ScAl2GaO6 (Cm)

ScAl2GaO6 was modelled from InGa3O6 (Cm; itself made from Ga2O3 by substitution) by replacing In by Sc, then replacing 66.7% of the Ga by Al in an ordered pattern.

We optimised the atoms and lattice with plane-wave PBEsol, keeping the symmetry. We then ran the hybrid HSE03 on the result. For comparison we relaxed it with the machine-learned potential MACE-MPA-0.

Computing times, on virtual CPUs of a shared Intel Xeon (Granite Rapids) server
Method | k-points | One run
PBEsol | 9×4×9 | 1.9 min on 1 CPU
HSE03 | 5×2×5 | 3.4 min on 1 CPU
MACE-MPA-0 | n/a | under 1 s on 1 CPU
One run is the wall time to compute the 10-atom cell from scratch, at fixed geometry with those k-points, plus any analysis of its bands, orbitals and charges, which differs between methods.

A machine-learned potential finds that this structure, once disturbed, distorts and gains at least 7 meV per atom.

Property | PBEsol | HSE03 | MACE-MPA-0
Band gap (eV) | 3.83 | 5.42 | n/a
Formation energy (eV/atom) | −2.824 | n/a | −2.897
Volume per atom (Å³) | 9.90 | n/a | 10.19
Harmonic-mean electron mass (m_e) | 0.387 | n/a | n/a

In PBEsol the gap is indirect; the valence edge is mainly O p.

At 0 K, PBEsol finds no imaginary vibration at the zone centre, though MACE-MPA-0 finds it unstable, with imaginary vibration at the zone centre (down to 26i cm⁻¹).

data_ScAl2GaO6
_symmetry_space_group_name_H-M 'Cm'
_symmetry_Int_Tables_number 8
_cell_length_a 10.863
_cell_length_b 2.957
_cell_length_c 6.405
_cell_angle_alpha 90
_cell_angle_beta 105.76
_cell_angle_gamma 90
loop_
_atom_site_label
_atom_site_fract_x
_atom_site_fract_y
_atom_site_fract_z
O1 0.53 0 0.7916
O2 0.4878 0 0.2076
O3 0.8366 0 0.4726
O4 0.1519 0 0.5306
O5 0.201 0 0.1381
O6 0.7872 0 0.8476
Ga1 0.3516 0 0.6713
Al1 0.6534 0 0.3449
Al2 0.1328 0 0.8221
Sc1 0.8678 0 0.1737